Relaxed structures: Li3SbS3

In Li3SbS3, one Sb atom in 4 was replaced by Mg or Si. All runs used one cell of 28 atoms, in which the atoms and the lattice relaxed.

Li3SbS3 (R-3), relaxed in r2SCAN (VASP):
{"group": "R-3", "cell": {"a": 7.114, "c": 20.02}, "sites": [["Li", "18f", 0.0187, 0.7119, 0.6191], ["S", "18f", 0.0204, 0.7111, 0.7431], ["Sb", "6c", 0, 0, 0.191]]}

Mg substituting for Sb in Li3SbS3 (R-3), 1 in 4, spin-polarized, relaxed in r2SCAN (VASP):
{"group": "R3", "cell": {"a": 6.981, "c": 39.06}, "sites": [["Li", "9b", 0.0013, 0.2854, 0.1953], ["Li", "9b", 0.0027, 0.3678, 0.3522], ["Li", "9b", 0.0407, 0.693, 0.4811], ["Li", "9b", 0.0501, 0.6712, 0.9715], ["Mg", "3a", 0, 0, 0.5834], ["S", "9b", 0.0022, 0.377, 0.2886], ["S", "9b", 0.0118, 0.3056, 0.1318], ["S", "9b", 0.0338, 0.6686, 0.0349], ["S", "9b", 0.0439, 0.7088, 0.5445], ["Sb", "3a", 0, 0, 0.0979], ["Sb", "3a", 0, 0, 0.4022], ["Sb", "3a", 0, 0, 0.9166]]}

Mg substituting for Sb in Li3SbS3 (R-3), 1 in 4, spin-polarized, relaxed in PBEsol (VASP):
{"group": "R3", "cell": {"a": 6.943, "c": 37.661}, "sites": [["Li", "9b", 0.0051, 0.2871, 0.194], ["Li", "9b", 0.016, 0.3713, 0.3548], ["Li", "9b", 0.0459, 0.6847, 0.4781], ["Li", "9b", 0.0511, 0.6759, 0.9732], ["Mg", "3a", 0, 0, 0.5833], ["S", "9b", 0.0068, 0.3784, 0.2897], ["S", "9b", 0.0194, 0.3765, 0.7948], ["S", "9b", 0.0362, 0.6818, 0.039], ["S", "9b", 0.0456, 0.7082, 0.5431], ["Sb", "3a", 0, 0, 0.0893], ["Sb", "3a", 0, 0, 0.4108], ["Sb", "3a", 0, 0, 0.9167]]}

Si substituting for Sb in Li3SbS3 (R-3), 1 in 4, spin-polarized, relaxed in r2SCAN (VASP):
{"group": "R3", "cell": {"a": 7.091, "c": 40.453}, "sites": [["Li", "9b", 0.0156, 0.3758, 0.856], ["Li", "9b", 0.0171, 0.3034, 0.6914], ["Li", "9b", 0.0462, 0.6777, 0.4758], ["Li", "9b", 0.052, 0.6943, 0.977], ["S", "9b", 0.0183, 0.2935, 0.6292], ["S", "9b", 0.0185, 0.3788, 0.7934], ["S", "9b", 0.0414, 0.6799, 0.5359], ["S", "9b", 0.0454, 0.6893, 0.0378], ["Sb", "3a", 0, 0, 0.0947], ["Sb", "3a", 0, 0, 0.4048], ["Sb", "3a", 0, 0, 0.9003], ["Si", "3a", 0, 0, 0.6109]]}
